Relaxed structures: AgZn

In AgZn, every Ag atom was replaced by Mg or Cu. Each began in the structure of AgZn, and the atoms and the lattice relaxed within its symmetry.

MgZn (Pm-3m), unstable to distortion according to a learned potential, relaxed in r2SCAN (VASP):
{"group": "Pm-3m", "cell": {"a": 3.258}, "sites": [["Mg", "1a", 0, 0, 0], ["Zn", "1b", 0.5, 0.5, 0.5]]}

MgZn (Pm-3m), unstable to distortion according to a learned potential, relaxed in LDA (Quantum ESPRESSO):
{"group": "Pm-3m", "cell": {"a": 3.199}, "sites": [["Mg", "1a", 0, 0, 0], ["Zn", "1b", 0.5, 0.5, 0.5]]}

MgZn (Pm-3m), held on the lattice of AgZn, relaxed in r2SCAN (VASP):
{"group": "Pm-3m", "cell": {"a": 3.146}, "sites": [["Mg", "1a", 0, 0, 0], ["Zn", "1b", 0.5, 0.5, 0.5]]}

MgZn (Pm-3m), held on the lattice of AgZn, relaxed in PBEsol (VASP):
{"group": "Pm-3m", "cell": {"a": 3.12}, "sites": [["Mg", "1a", 0, 0, 0], ["Zn", "1b", 0.5, 0.5, 0.5]]}

MgZn (Pm-3m), held on the lattice of AgZn, relaxed in LDA (Quantum ESPRESSO):
{"group": "Pm-3m", "cell": {"a": 3.074}, "sites": [["Mg", "1a", 0, 0, 0], ["Zn", "1b", 0.5, 0.5, 0.5]]}
